Trigonal Ti6AlSn from first principles

Ti6AlSn was modelled from Ti3Al (P63/mmc) by making a 2 + 2 superlattice of Al and Sn (0001) planes.

How was it computed?
VASP relaxed the cell in r2SCAN, with PBE PAW potentials (Al, Ti_sv, Sn_d), a 450 eV cutoff, Gaussian smearing of 0.1 eV. A copy was also relaxed with PBEsol (VASP) and the machine-learned potential SevenNet-0.

Computing times, on virtual CPUs of a shared Intel Xeon server
Method | k-points | One run
r2SCAN (VASP) | 6×6×3 | not given
r2SCAN (GPAW) | 6×6×3 | 23 min on 8 CPUs
PBEsol (VASP) | 6×6×3 | not given
rSCAN (VASP) | 6×6×3 | not given
SevenNet-0 | n/a | under 1 s on 1 CPU
One run is the wall time to compute the 16-atom cell from scratch, at fixed geometry with those k-points, plus any analysis of its bands, orbitals and charges, which differs between methods.

The density of states is a broadened average over interpolated bands, and can be 20% or more from the value at the Fermi level itself.

Where are the atoms?
data_Ti6AlSn
_symmetry_space_group_name_H-M 'P-3m1'
_symmetry_Int_Tables_number 164
_cell_length_a 5.826
_cell_length_b 5.826
_cell_length_c 9.385
_cell_angle_alpha 90
_cell_angle_beta 90
_cell_angle_gamma 120
loop_
_atom_site_label
_atom_site_fract_x
_atom_site_fract_y
_atom_site_fract_z
Sn1 0.3333 0.6667 0.376
Al1 0.6667 0.3333 0.1234
Ti1 0.3347 0.1673 0.369
Ti2 0.1683 0.3366 0.1213

What does the calculation predict?
Property | r2SCAN | PBEsol | SevenNet-0
Formation energy (eV/atom) | −0.315 | −0.316 | −0.338
Volume per atom (Å³) | 17.24 | 16.75 | 17.38
Bulk modulus (GPa) | n/a | n/a | 110
Density of states within 0.4 eV of E_F (states/eV per atom) | 0.97 | 1.09 | n/a

It has no band gap in r2SCAN, and the states at the Fermi level are mainly Ti d.

What is known of its stability?
At 0 K, SevenNet-0 finds no imaginary vibration in a supercell of 64 atoms.